Crystal record: S2MoO9 (Cmmm)

S2MoO9 was derived from W2MoO9 (Cmmm; itself made from WO3 by substitution) by replacing W by S.

PBEsol: plane-wave DFT (Quantum ESPRESSO), gave the structure
PET-OMat-S: machine-learned potential, relaxed for itself
MS2: meta-GGA DFT (VASP), at the PBEsol geometry
PW91: plane-wave DFT (VASP), relaxed for itself

Computing times, on virtual CPUs of a shared server
Method | k-points | One run
PBEsol (Quantum ESPRESSO) | 5×5×9 | 3.8 min on 8 CPUs
PW91 (VASP) | 5×5×9 | not given
MS2 (VASP) | 5×5×9 | not given
PET-OMat-S | n/a | under 1 s on 1 CPU
One run is the wall time to compute the 12-atom cell from scratch, at fixed geometry with those k-points, plus any analysis of its bands, orbitals and charges, which differs between methods.

A machine-learned potential finds that this structure, once disturbed, distorts and gains at least 687 meV per atom. The density of states is a broadened average over interpolated bands, and can be 20% or more from the value at the Fermi level itself. The formation energy's elemental references include the S8 molecule.

Formation energy (eV/atom): PBEsol gives −0.773, PW91 gives −0.696
Volume per atom (Å³): PBEsol gives 11.34, PET-OMat-S gives 11.72, PW91 gives 11.74
Bulk modulus (GPa): PET-OMat-S gives 152
Density of states within 0.4 eV of E_F (states/eV per atom): PBEsol gives 0.25, MS2 gives 0.20, PW91 gives 0.30

It has no band gap in PBEsol, and the states at the Fermi level are mainly O p.

At 0 K, PET-OMat-S finds it unstable, with imaginary vibration at the zone centre (down to 664i cm⁻¹).

The crystal is orthorhombic (Cmmm). Its primitive cell in extended XYZ format, in Å:
12
Lattice="-5.8894 0 3.2216 5.8894 0 3.2216 0 3.5872 0" pbc="T T T"
O -3.483 0 3.222
O -1.379 0 4.515
O 3.483 0 3.222
O 1.379 0 4.515
O -2.945 1.794 1.611
O 0 1.794 3.222
O 2.945 1.794 1.611
O -1.379 0 1.928
O 1.379 0 1.928
Mo 0 0 3.222
S 2.945 0 1.611
S -2.945 0 1.611